Relaxed structures: Ca2TeCl2

Films of Ca2TeCl2 were cut with (11-20) or (10-11) faces. Each has the bulk's composition, and bare surfaces. Indices refer to the conventional cell of the ordered crystal (P-3m1). The in-plane lattice was held at the bulk's, and all atoms relaxed.

Ca2TeCl2 (P-3m1), relaxed in vdW-DF3-opt2 (Quantum ESPRESSO):
{"group": "P-3m1", "cell": {"a": 4.477, "c": 7.914}, "sites": [["Ca", "2d", "1/3", "2/3", 0.2359], ["Cl", "2d", "1/3", "2/3", 0.6303], ["Te", "1a", 0, 0, 0]]}

Ca2TeCl2 (P-3m1), relaxed in LDA (Quantum ESPRESSO):
{"group": "P-3m1", "cell": {"a": 4.424, "c": 7.623}, "sites": [["Ca", "2d", "1/3", "2/3", 0.2395], ["Cl", "2d", "1/3", "2/3", 0.6283], ["Te", "1a", 0, 0, 0]]}

The (11-20) surface of Ca2TeCl2 (P-3m1), 9.0 Å film, relaxed in r2SCAN (our DFT code):
20
Lattice="8.0887 0 0 0 7.7742 0 0 0 19.7833" pbc="T T F"
Te 0 3.887 6.388
Cl 3.122 1.34 6.495
Cl 4.967 6.435 6.495
Ca 5.952 1.348 6.839
Ca 2.136 6.426 6.839
Ca 1.768 2.6 8.575
Ca 6.321 5.174 8.575
Te 0 0 8.655
Cl 5.184 2.679 8.993
Cl 2.905 5.095 8.993
Cl 2.905 1.208 10.79
Cl 5.184 6.566 10.79
Te 0 3.887 11.128
Ca 6.321 1.287 11.208
Ca 1.768 6.487 11.208
Ca 2.136 2.539 12.944
Ca 5.952 5.235 12.944
Cl 4.967 2.548 13.288
Cl 3.122 5.227 13.288
Te 0 0 13.395

The (11-20) surface of Ca2TeCl2 (P-3m1), 9.0 Å film, relaxed in PBEsol (our DFT code):
20
Lattice="7.863 0 0 0 7.7283 0 0 0 19.7833" pbc="T T F"
Te 0 3.864 6.438
Cl 3.004 1.313 6.466
Cl 4.859 6.415 6.466
Ca 5.803 1.339 6.837
Ca 2.06 6.389 6.837
Ca 1.774 2.578 8.588
Ca 6.089 5.15 8.588
Te 0 0 8.704
Cl 4.995 2.646 8.957
Cl 2.868 5.082 8.957
Cl 2.868 1.218 10.826
Cl 4.995 6.51 10.826
Te 0 3.864 11.08
Ca 6.089 1.286 11.195
Ca 1.774 6.442 11.195
Ca 2.06 2.525 12.947
Ca 5.803 5.203 12.947
Te 0 0 13.345
Cl 4.859 2.551 13.318
Cl 3.004 5.177 13.318

The (11-20) surface of Ca2TeCl2 (P-3m1), 9.0 Å film, relaxed in vdW-DF3-opt2 (Quantum ESPRESSO):
20
Lattice="7.9154 0 0 0 7.754 0 0 0 19.7833" pbc="T T F"
Te 0 3.877 6.416
Cl 3.031 1.331 6.453
Cl 4.885 6.423 6.453
Ca 5.844 1.343 6.815
Ca 2.071 6.411 6.815
Ca 1.784 2.59 8.584
Ca 6.131 5.164 8.584
Te 0 0 8.698
Cl 5.032 2.652 8.957
Cl 2.883 5.102 8.957
Cl 2.883 1.225 10.826
Cl 5.032 6.529 10.826
Te 0 3.877 11.086
Ca 6.131 1.287 11.199
Ca 1.784 6.467 11.199
Ca 2.071 2.534 12.968
Ca 5.844 5.22 12.968
Cl 4.885 2.546 13.33
Cl 3.031 5.208 13.33
Te 0 0 13.367

The (11-20) surface of Ca2TeCl2 (P-3m1), 9.0 Å film, relaxed in LDA (Quantum ESPRESSO):
20
Lattice="7.6223 0 0 0 7.6624 0 0 0 19.7833" pbc="T T F"
Cl 2.891 1.29 6.468
Te 0 3.831 6.499
Cl 4.732 6.372 6.468
Ca 5.641 1.323 6.836
Ca 1.981 6.34 6.836
Ca 1.782 2.55 8.614
Ca 5.841 5.113 8.614
Te 0 0 8.746
Cl 4.799 2.606 8.926
Cl 2.823 5.057 8.926
Cl 2.823 1.225 10.858
Cl 4.799 6.437 10.858
Te 0 3.831 11.037
Ca 5.841 1.282 11.169
Ca 1.782 6.381 11.169
Ca 1.981 2.508 12.947
Ca 5.641 5.154 12.947
Te 0 0 13.284
Cl 4.732 2.541 13.315
Cl 2.891 5.121 13.315
